MgCdGe2BiAs3 (P1)

This crystal was derived from MgCdGe2As4 (I-4) by replacing 25% of the As by Bi in an ordered pattern.

How was it computed?
PBEsol: plane-wave DFT (our DFT code), gave the structure
HSE06: hybrid DFT (our DFT code), at the PBEsol geometry
PET-OMat-S: machine-learned potential, relaxed for itself
r2SCAN: meta-GGA DFT (VASP), at the PBEsol geometry

Computing times, on virtual CPUs of a shared AMD EPYC server
Method | k-points | One run
PBEsol (our DFT code) | 9×9×9 | 4.5 min on 2 CPUs
r2SCAN (VASP) | 9×9×9 | not given
HSE06 (our DFT code) | 9×9×9 | 2.4 min on 16 CPUs
PET-OMat-S | n/a | under 1 s on 1 CPU
One run is the wall time to compute the 8-atom cell from scratch, at fixed geometry with those k-points, plus any analysis of its bands, orbitals and charges, which differs between methods.

Spin-orbit coupling is left out of the properties listed below, though the crystal holds Bi.

Where are the atoms?
The crystal is triclinic (P1). Its primitive cell in fractional coordinates:
a, b, c = 7.102, 7.235, 7.158 Å; α, β, γ = 128.97°, 130.23°, 73.51°
Mg 0.952 0.0154 0.008
Ge 0.5111 0.4893 0.0016
Ge 0.7675 0.2597 0.5223
Bi 0.3707 0.8795 0.0056
As 0.138 0.1532 0.5431
As 0.8599 0.3746 0.9813
As 0.6476 0.594 0.4788
Cd 0.2532 0.7344 0.4593

What does the calculation predict?
Property | Method and value
Band gap (eV) | PBEsol gives 0.00, HSE06 gives 0.48, r2SCAN gives 0.23
Formation energy (eV/atom) | PBEsol gives −0.056, PET-OMat-S gives −0.076
Volume per atom (Å³) | PBEsol gives 26.70, PET-OMat-S gives 28.13
Bulk modulus (GPa) | PET-OMat-S gives 44
Harmonic-mean electron mass (m_e) | HSE06 gives 0.041
Harmonic-mean hole mass (m_e) | HSE06 gives 0.09

It has no band gap in PBEsol.

What is known of its stability?
At 0 K, PET-OMat-S finds no imaginary vibration in a supercell of 64 atoms. Its PBEsol energy of mixing from MgCdGe2As4 and MgCdGe2Bi4 in the I-4 structure is +15 meV/atom.